Cu2Co2TiSnSe8 (C2/m)

Cu2Co2TiSnSe8 was built from CuCoSnS4 (Imma) by replacing S by Se, then replacing 50% of the Sn by Ti in an ordered pattern.

Our DFT code relaxed the cell in r2SCAN, with our DFT code's soft PAW datasets, plane waves to 500 eV, Gaussian smearing of 0.1 eV. A copy was also relaxed with PBEsol (our DFT code) and the machine-learned potential PET-OMat-S.

Computing times, on virtual CPUs of a shared AMD EPYC server
Method | k-points | One run
r2SCAN (our DFT code) | 6×6×6 | 2 min on 2 CPUs
r2SCAN (VASP) | 6×6×6 | not given
PBEsol (our DFT code) | 6×6×6 | 88 s on 2 CPUs
MGGAC (VASP) | 6×6×6 | not given
r2SCAN (our DFT code, second run) | 6×6×6 | 2.7 min on 2 CPUs
HSE06 (our DFT code) | 6×6×6 | 4.7 min on 16 CPUs
PET-OMat-S | n/a | under 1 s on 1 CPU
PBEsol+DMFT (w2dynamics) | 6×6×6 | not given
One run is the wall time to compute the 14-atom cell from scratch, at fixed geometry with those k-points, plus any analysis of its bands, orbitals and charges, which differs between methods. DMFT's k-points and times are for primitive cells, which can have fewer atoms, and one run covers its bands and all the iterations of its loop.

A machine-learned potential finds that this structure, once disturbed, distorts and gains at least 7 meV per atom. The properties listed below are for a state with no moment on Co. The density of states is a broadened average over interpolated bands, and can be 20% or more from the value at the Fermi level itself.

Method | Formation energy (eV/atom) | Volume per atom (Å³) | Bulk modulus (GPa) | Density of states within 0.4 eV of E_F (states/eV per atom)
r2SCAN | −0.521 | 20.14 | n/a | 0.31
PBEsol | −0.441 | 19.47 | n/a | 0.48
PET-OMat-S | −0.433 | 20.41 | 73 | n/a

It has no band gap in r2SCAN, and the states at the Fermi level are mainly Ti d, Se p and Co d. Dynamical mean-field theory (PBEsol+DMFT in w2dynamics; U = 7.3 eV and J = 0.88 eV on Co d; U = 3.7 eV and J = 0.57 eV on Ti d; a static U of 3 eV on Se p) describes the paramagnet at 600 K. Such results depend on U and J, and some true Mott insulators stay metals. The paramagnet is a Fermi liquid. It has a mass enhancement of 1.2 and no large unscreened d moment.

At 0 K, PET-OMat-S finds it unstable, with imaginary vibration at the zone centre (down to 104i cm⁻¹).

The crystal is monoclinic (C2/m). Its primitive cell in extended XYZ format, in Å:
14
Lattice="-3.6816 3.5845 5.1056 3.6816 -3.8055 5.2628 3.6816 3.8055 -5.2628" pbc="T T T"
Se 0 3.823 2.477
Se 3.682 -0.239 2.628
Se 3.682 3.499 -2.625
Se 0 0.085 7.731
Se 1.844 -1.867 5.063
Se 1.838 5.452 0.043
Se 1.838 1.938 -0.2
Se 1.844 1.646 5.305
Co 1.841 -1.903 2.631
Co 1.841 1.903 -2.631
Cu 3.682 1.774 1.314
Cu 0 1.811 3.791
Ti 0 3.695 -0.079
Sn 0 0 0